Crystal record: Ti2Mo3Ni (Cm)

The starting structure is that of Ti (Fm-3m), with 1/2 of the Ti replaced by Mo and 1/6 of the Ti replaced by Ni in one ordered arrangement.

Method
Structure relaxed by PBE in the program VASP. Relaxed separately: the machine-learned potential MACE-MPA-0.

Computing times, on virtual CPUs of a shared server
Method | k-points | One run
PBE (VASP) | 15×15×5 | 3.1 min on 8 CPUs
r2SCAN (VASP) | 15×15×5 | 9.8 min on 16 CPUs
MACE-MPA-0 | n/a | under 1 s on 1 CPU
One run is the wall time to compute the 6-atom cell from scratch, at fixed geometry with those k-points, plus any analysis of its bands, orbitals and charges, which differs between methods.

A machine-learned potential finds that this structure, once disturbed, distorts and gains at least 86 meV per atom. The density of states is a broadened average over interpolated bands, and can be 20% or more from the value at the Fermi level itself. The properties listed below are for a state with no moment on Ni. The k-mesh alone can make changes of about 3% in the density of states, so its trend here is hardly resolved.

Properties
Property | PBE | MACE-MPA-0
Formation energy (eV/atom) | 0.088 | 0.074
Volume per atom (Å³) | 15.31 | 15.26
Density of states at E_F (states/eV per atom) | 1.16 | n/a

It has no band gap in PBE, and the states at the Fermi level are mainly Mo d and Ti d. The force field EAM has no result, as it relaxes the crystal to another structure.

Stability
At 0 K, MACE-MPA-0 finds it unstable, with imaginary vibration at the zone centre (down to 54i cm⁻¹). In PBE it is unstable against its elements.

Structure
The crystal is monoclinic (Cm). Its primitive cell in fractional coordinates:
a, b, c = 4.823, 4.823, 8.454 Å; α, β, γ = 116.8°, 116.8°, 31.92°
Ti 0.9935 0.9935 0.9994
Ti 0.3215 0.3215 0.1828
Ni 0.0031 0.0031 0.4995
Mo 0.6497 0.6497 0.3438
Mo 0.3554 0.3554 0.6529
Mo 0.6769 0.6769 0.8216